Ag5Zn4Al (P4/mmm)

Ag5Zn4Al was modelled from Pd5Zn4Al (P4/mmm) by replacing Pd by Ag.

Our DFT code relaxed the cell in r2SCAN, with our DFT code's soft PAW datasets, plane waves to 500 eV, Gaussian smearing of 0.1 eV. A copy was also relaxed with PBEsol (our DFT code) and the machine-learned potential PET-OMAD-S.

Computing times, on virtual CPUs of a shared AMD EPYC server
Method | k-points | One run
r2SCAN (our DFT code) | 11×11×2 | 67 s on 1 CPU
r2SCAN (VASP) | 11×11×2 | not given
PBEsol (our DFT code) | 11×11×2 | 41 s on 1 CPU
SCAN+rVV10 (VASP) | 11×11×2 | not given
r2SCAN+SOC (our DFT code) | 11×11×2 | 71 s on 2 CPUs
HSE06 (our DFT code) | 10×10×2 | 48 s on 6 CPUs
HSE12+SOC (our DFT code) | 10×10×2 | 2.3 min on 16 CPUs
PET-OMAD-S | n/a | 1.5 s on 1 CPU
One run is the wall time to compute the 10-atom cell from scratch, at fixed geometry with those k-points, plus any analysis of its bands, orbitals and charges, which differs between methods.

A machine-learned potential finds that this structure, once disturbed, distorts and gains at least 7 meV per atom. The density of states is a broadened average over interpolated bands, and can be 20% or more from the value at the Fermi level itself.

The crystal is tetragonal (P4/mmm). Its primitive cell in extended XYZ format, in Å:
10
Lattice="3.0941 0 0 0 3.0941 0 0 0 16.3073" pbc="T T T"
Al 1.547 1.547 8.154
Zn 1.547 1.547 1.613
Zn 1.547 1.547 14.695
Zn 1.547 1.547 4.836
Zn 1.547 1.547 11.472
Ag 0 0 0
Ag 0 0 3.236
Ag 0 0 13.072
Ag 0 0 6.492
Ag 0 0 9.815

Property | r2SCAN | PBEsol | PET-OMAD-S
Formation energy (eV/atom) | −0.023 | −0.066 | −0.071
Volume per atom (Å³) | 15.61 | 15.29 | 15.28
Bulk modulus (GPa) | n/a | n/a | 105
Density of states at E_F (states/eV per atom) | 0.22 | 0.23 | n/a
Highest phonon at Γ (cm⁻¹) | n/a | 242 | 239

It has no band gap in r2SCAN. It has none in HSE06 or HSE12+SOC either.

At 0 K, PET-OMAD-S finds it unstable, with imaginary vibration in a supercell of 40 atoms (down to 25i cm⁻¹).